Relaxed structures: BaCO3

Films of BaCO3 with (100) faces were cut to different thicknesses. Each has the bulk's composition, and bare surfaces. Indices refer to the conventional cell of the ordered crystal (C2/m). The in-plane lattice was held at the bulk's, and all atoms relaxed.

BaCO3 (C2/m), relaxed in PBEsol (Quantum ESPRESSO):
{"group": "C2/m", "cell": {"a": 7.359, "b": 5.259, "c": 8.739, "beta": 113.8}, "sites": [["Ba", "2b", 0, 0.5, 0], ["Ba", "2d", 0, 0.5, 0.5], ["C", "4i", 0.0439, 0, 0.7326], ["O", "4i", 0.113, 0, 0.4039], ["O", "8j", 0.1261, 0.2131, 0.8013]]}

The (100) surface of BaCO3 (C2/m), 6.7 Å film, relaxed in PBEsol (Quantum ESPRESSO):
20
Lattice="5.2588 0 0 0 8.739 0 0 0 18.0719" pbc="T T F"
O 2.629 4.581 6.343
O 1.504 8.136 6.877
O 3.755 8.136 6.877
Ba 0 5.843 7.32
C 2.629 7.68 7.311
C 2.629 3.901 7.401
Ba 0 1.352 7.634
O 1.51 3.541 7.997
O 3.749 3.541 7.997
O 2.629 6.724 8.193
O 0 6.443 9.879
O 1.119 0.887 10.075
O 4.14 0.887 10.075
Ba 2.629 3.076 10.438
C 0 0.527 10.671
C 0 5.487 10.761
Ba 2.629 7.324 10.752
O 1.125 5.031 11.195
O 4.133 5.031 11.195
O 0 8.586 11.729

The (100) surface of BaCO3 (C2/m), 10.1 Å film, relaxed in PBEsol (Quantum ESPRESSO):
30
Lattice="5.2588 0 0 0 8.739 0 0 0 21.4464" pbc="T T F"
O 2.629 4.418 6.431
O 1.501 8.156 6.869
O 3.758 8.156 6.869
Ba 0 5.801 7.321
C 2.629 7.686 7.283
Ba 0 1.421 7.552
C 2.629 3.853 7.564
O 2.629 6.697 8.13
O 1.508 3.555 8.181
O 3.751 3.555 8.181
O 0 6.194 9.893
O 1.118 0.834 9.968
O 4.141 0.834 9.968
C 0 0.463 10.522
Ba 2.629 2.952 10.723
Ba 2.629 7.322 10.723
C 0 5.442 10.925
O 1.118 5.07 11.478
O 4.141 5.07 11.478
O 0 8.45 11.554
O 1.508 2.349 13.265
O 3.751 2.349 13.265
O 2.629 7.946 13.317
C 2.629 2.051 13.883
Ba 0 4.483 13.895
Ba 0 0.103 14.126
C 2.629 6.958 14.163
O 1.501 6.487 14.577
O 3.758 6.487 14.577
O 2.629 1.487 15.016

The (100) surface of BaCO3 (C2/m), 13.5 Å film, relaxed in PBEsol (Quantum ESPRESSO):
40
Lattice="5.2588 0 0 0 8.739 0 0 0 24.821" pbc="T T F"
O 2.629 4.389 6.409
O 1.501 8.134 6.885
O 3.758 8.134 6.885
Ba 0 5.778 7.348
C 2.629 7.659 7.29
C 2.629 3.834 7.545
Ba 0 1.407 7.552
O 2.629 6.658 8.124
O 1.509 3.541 8.167
O 3.75 3.541 8.167
O 0 6.09 9.937
O 1.119 0.841 9.967
O 4.139 0.841 9.967
C 0 0.455 10.509
Ba 2.629 2.99 10.698
Ba 2.629 7.277 10.701
C 0 5.404 11.022
O 0 8.413 11.518
O 1.12 5.068 11.589
O 4.139 5.068 11.589
O 1.51 2.313 13.232
O 3.749 2.313 13.232
O 2.629 7.707 13.303
C 2.629 1.976 13.799
Ba 0 0.103 14.12
Ba 0 4.391 14.123
C 2.629 6.926 14.312
O 2.629 1.29 14.884
O 1.51 6.54 14.854
O 3.749 6.54 14.854
O 0 0.722 16.697
O 1.121 3.84 16.654
O 4.138 3.84 16.654
C 0 3.546 17.276
Ba 2.629 5.974 17.269
Ba 2.629 1.602 17.473
C 0 8.46 17.531
O 1.128 7.986 17.936
O 4.13 7.986 17.936
O 0 2.991 18.412
